Relaxed structures: NaLiTa2O6

In NaLiTa2O6, a fraction x of the Ta atoms was replaced by Nb. Every composition used one cell of 10 atoms with 2 of these sites, and the atoms and the lattice relaxed.

NaLiTaNbO6 (R3), relaxed in PBEsol (Quantum ESPRESSO):
{"group": "R3", "cell": {"a": 5.344, "c": 13.765}, "sites": [["Li", "3a", 0, 0, 0.2132], ["Na", "3a", 0, 0, 0.7403], ["Nb", "3a", 0, 0, 0.0003], ["O", "9b", 0.0038, 0.3981, 0.2651], ["O", "9b", 0.0108, 0.5825, 0.7676], ["Ta", "3a", 0, 0, 0.5044]]}
